Relaxed structures: CoCuAl

In CoCuAl, every Cu atom was replaced by Rh, Ir or Au. Each began in the structure of CoCuAl, and the atoms and the lattice relaxed within its symmetry.

CoCuAl (F-43m), relaxed in r2SCAN (VASP):
{"group": "F-43m", "cell": {"a": 5.479}, "sites": [["Al", "4d", 0.25, 0.25, 0.75], ["Co", "4c", 0.25, 0.25, 0.25], ["Cu", "4b", 0, 0, 0.5]]}

CoCuAl (F-43m), relaxed in SOGGA (VASP):
{"group": "F-43m", "cell": {"a": 5.453}, "sites": [["Al", "4d", 0.25, 0.25, 0.75], ["Co", "4c", 0.25, 0.25, 0.25], ["Cu", "4b", 0, 0, 0.5]]}

CoRhAl (F-43m), spin-polarized, relaxed in PBEsol (VASP):
{"group": "F-43m", "cell": {"a": 5.663}, "sites": [["Al", "4c", 0.25, 0.25, 0.25], ["Co", "4d", 0.25, 0.25, 0.75], ["Rh", "4b", 0, 0, 0.5]]}

CoRhAl (F-43m), spin-polarized, relaxed in SOGGA (VASP):
{"group": "F-43m", "cell": {"a": 5.65}, "sites": [["Al", "4d", 0.25, 0.25, 0.75], ["Co", "4c", 0.25, 0.25, 0.25], ["Rh", "4b", 0, 0, 0.5]]}

CoIrAl (F-43m), spin-polarized, relaxed in PBEsol (VASP):
{"group": "F-43m", "cell": {"a": 5.702}, "sites": [["Al", "4c", 0.25, 0.25, 0.25], ["Co", "4d", 0.25, 0.25, 0.75], ["Ir", "4b", 0, 0, 0.5]]}

CoIrAl (F-43m), spin-polarized, relaxed in SOGGA (VASP):
{"group": "F-43m", "cell": {"a": 5.688}, "sites": [["Al", "4d", 0.25, 0.25, 0.75], ["Co", "4c", 0.25, 0.25, 0.25], ["Ir", "4b", 0, 0, 0.5]]}

CoAuAl (F-43m), spin-polarized, not the ground state, unstable to distortion according to a learned potential, relaxed in PBEsol (VASP):
{"group": "F-43m", "cell": {"a": 5.842}, "sites": [["Al", "4d", 0.25, 0.25, 0.75], ["Au", "4b", 0, 0, 0.5], ["Co", "4c", 0.25, 0.25, 0.25]]}

CoAuAl (F-43m), spin-polarized, not the ground state, unstable to distortion according to a learned potential, relaxed in SOGGA (VASP):
{"group": "F-43m", "cell": {"a": 5.826}, "sites": [["Al", "4c", 0.25, 0.25, 0.25], ["Au", "4b", 0, 0, 0.5], ["Co", "4d", 0.25, 0.25, 0.75]]}

CoRhAl (F-43m), held on the lattice of CoCuAl, spin-polarized, relaxed in r2SCAN (VASP):
{"group": "F-43m", "cell": {"a": 5.479}, "sites": [["Al", "4d", 0.25, 0.25, 0.75], ["Co", "4c", 0.25, 0.25, 0.25], ["Rh", "4b", 0, 0, 0.5]]}

CoRhAl (F-43m), held on the lattice of CoCuAl, spin-polarized, relaxed in PBEsol (VASP):
{"group": "F-43m", "cell": {"a": 5.465}, "sites": [["Al", "4c", 0.25, 0.25, 0.25], ["Co", "4d", 0.25, 0.25, 0.75], ["Rh", "4b", 0, 0, 0.5]]}

CoRhAl (F-43m), held on the lattice of CoCuAl, spin-polarized, relaxed in SOGGA (VASP):
{"group": "F-43m", "cell": {"a": 5.453}, "sites": [["Al", "4d", 0.25, 0.25, 0.75], ["Co", "4c", 0.25, 0.25, 0.25], ["Rh", "4b", 0, 0, 0.5]]}
